Ti3VZnAlC2 (Cm)

This crystal was derived from V4ZnAlC2 (P-6m2) by replacing 75% of the V by Ti in an ordered pattern.

Method
Structure relaxed by r2SCAN in a DFT program. Also run on that structure: the hybrid HSE06. Relaxed separately: PBEsol.

Computing times, on virtual CPUs of a shared AMD EPYC server
Method | k-points | One run
r2SCAN | 11×11×11 | 2.6 min on 8 CPUs
PBEsol | 11×11×11 | 2.3 min on 6 CPUs
HSE06 | 10×10×10 | 4.6 min on 16 CPUs
One run is the wall time to compute the 16-atom cell from scratch, at fixed geometry with those k-points, plus any analysis of its bands, orbitals and charges, which differs between methods.

The formation energy's elemental references include diamond-cubic C. HSE06 tends to make a metal's bands too wide and its moments too large, so a GGA is often nearer to measurement. The density of states is a broadened average over interpolated bands, and can be 20% or more from the value at the Fermi level itself.

Structure
data_Ti3VZnAlC2
_symmetry_space_group_name_H-M 'Cm'
_symmetry_Int_Tables_number 8
_cell_length_a 27.386
_cell_length_b 3.013
_cell_length_c 5.226
_cell_angle_alpha 90
_cell_angle_beta 100.88
_cell_angle_gamma 90
loop_
_atom_site_label
_atom_site_fract_x
_atom_site_fract_y
_atom_site_fract_z
C1 0.6227 0 0.9542
C2 0.1227 0 0.4604
C3 0.8755 0 0.2024
C4 0.374 0 0.7117
Al1 0.2522 0 0.9124
Al2 0.7503 0 0.4225
Ti1 0.1665 0 0.168
Ti2 0.6667 0 0.6669
Ti3 0.332 0 0.3305
V1 0.8347 0 0.8353
V2 0.0849 0 0.7539
Ti4 0.5799 0 0.2477
Ti5 0.4188 0 0.0824
Ti6 0.9168 0 0.5826
Zn1 0.0003 0 0.9753
Zn2 0.5018 0 0.5273

Stability
At 0 K, the machine-learned potential MACE-MPA-0 finds no imaginary vibration in a supercell of 64 atoms. Its r2SCAN energy of mixing from V4ZnAlC2 and Ti4ZnAlC2 in the P-6m2 structure is −7 meV/atom.

Properties
Property | r2SCAN | HSE06 | PBEsol
Formation energy (eV/atom) | −0.695 | n/a | −0.641
Volume per atom (Å³) | 13.23 | n/a | 12.99
Density of states within 0.4 eV of E_F (states/eV per atom) | 0.47 | 0.32 | 0.53

It has no band gap in r2SCAN, and the states at the Fermi level are mainly Ti d and V d. It has none in HSE06 either.